Crystal record: Ag2ZnSiTe4 (I-42m)

This crystal was built from Cu2ZnSiS4 (I-42m) by replacing Cu by Ag, then replacing S by Te.

Method
The geometry is from r2SCAN (our DFT code, 500 eV cutoff) under symmetry constraints. Single-point runs followed with the hybrid HSE06 (VASP) and LDA+U (VASP; U = 5 eV on Zn d). Values from PBEsol (our DFT code) follow a separate relaxation.

Computing times, on virtual CPUs of a shared AMD EPYC server
Method | k-points | One run
r2SCAN (our DFT code) | 6×6×6 | 2 min on 1 CPU
PBEsol (our DFT code) | 6×6×6 | 56 s on 1 CPU
LDA+U (VASP) | 6×6×6 | not given
r2SCAN+D3(BJ)-ATM (our DFT code) | 6×6×6 | 52 s on 1 CPU
MN15-L (VASP) | 6×6×6 | not given
B3PW91 (VASP) | 4×4×4 | not given
HSE06 (VASP) | 4×4×4 | not given
One run is the wall time to compute the 8-atom cell from scratch, at fixed geometry with those k-points, plus any analysis of its bands, orbitals and charges, which differs between methods.

Spin-orbit coupling is left out of the properties listed below, though the crystal holds Te.

Properties
Property | Method and value
Band gap (eV) | r2SCAN gives 0.48, HSE06 gives 0.92, PBEsol gives 0.08, LDA+U gives 0.02
Formation energy (eV/atom) | r2SCAN gives −0.200, PBEsol gives −0.102
Volume per atom (Å³) | r2SCAN gives 29.96, PBEsol gives 29.06
Bulk modulus (GPa) | PBEsol gives 50
Harmonic-mean electron mass (m_e) | r2SCAN gives 0.088
Harmonic-mean hole mass (m_e) | r2SCAN gives 0.19
Shear modulus (GPa) | PBEsol gives 17
Debye temperature from elasticity (K) | PBEsol gives 183
Highest TO phonon at Γ (cm⁻¹) | PBEsol gives 339

In r2SCAN the gap is direct; the valence edge is mainly Te p. The hybrid B3PW91 in the program VASP disagrees on the band gap, giving 1.20 eV.

Stability
At 0 K, PBEsol finds no imaginary vibration at the zone centre.

Structure
The crystal is tetragonal (I-42m). Its primitive cell in POSCAR format:
Ag2ZnSiTe4
1.0
-3.0426 3.0426 6.4725
3.0426 -3.0426 6.4725
3.0426 3.0426 -6.4725
Si Te Ag Zn
1 4 2 1
Direct
0.5 0.5 0
0.1446 0.6236 0
0.3764 0.3764 0.521
0.6236 0.1446 0
0.8554 0.8554 0.479
0.25 0.75 0.5
0.75 0.25 0.5
0 0 0

Zn has 4 Te at 2.70 Å; Si has 4 Te at 2.55 Å; Ag has 4 Te at 2.77 Å.